Crystal record: YMn3Ta3Ge6 (P6mm)

This crystal was modelled from YMn3Nb3Ge6 (P6mm; itself made from TbMn6Sn6 by substitution) by replacing Nb by Ta.

How was it computed?
The DFT code relaxed the cell in PBEsol, with the DFT code's soft PAW datasets, plane waves to 420 eV, Gaussian smearing of 0.1 eV. A copy was also relaxed with the machine-learned potential PET-OMat-S and r2SCAN.

Computing times, on virtual CPUs of a shared Intel Xeon (Granite Rapids) server
Method | k-points | One run
PBEsol | 7×7×4 | 3.5 min on 2 CPUs
r2SCAN | 7×7×4 | 2.2 min on 4 CPUs
PET-OMat-S | n/a | under 1 s on 1 CPU
One run is the wall time to compute the 13-atom cell from scratch, at fixed geometry with those k-points, plus any analysis of its bands, orbitals and charges, which differs between methods.

The formation energy's elemental references include antiferromagnetic fcc Mn. The density of states is a broadened average over interpolated bands, and can be 20% or more from the value at the Fermi level itself. Bulk YMn3Ta3Ge6 was computed with parallel spins. At its relaxed geometry under PBEsol, the lower of two antiparallel starts ends about 20 meV per magnetic atom higher, and no other order was tried.

Where are the atoms?
Hexagonal, P6mm (No. 183), with a = 5.388 Å, c = 8.329 Å
Mn 3c (0, 1/2, 0.749)
Ge 2b (1/3, 2/3, 0.983), 2b (1/3, 2/3, 0.521), 1a (0, 0, 0.653), 1a (0, 0, 0.345)
Y 1a (0, 0, 0.994)
Ta 3c (0, 1/2, 0.251)

What is known of its stability?
At 0 K, PET-OMat-S finds no imaginary vibration in a supercell of 52 atoms.

What does the calculation predict?
Property | PBEsol | PET-OMat-S | r2SCAN
Formation energy (eV/atom) | −0.315 | −0.282 | n/a
Spin moment per atom (μB) | 0.46 | n/a | 0.79
Volume per atom (Å³) | 16.11 | 16.79 | n/a
Bulk modulus (GPa) | n/a | 125 | n/a
Density of states within 0.4 eV of E_F (states/eV per atom) | 0.48 | n/a | 0.52

It has no band gap in PBEsol, and the states at the Fermi level are mainly Mn d and Ta d.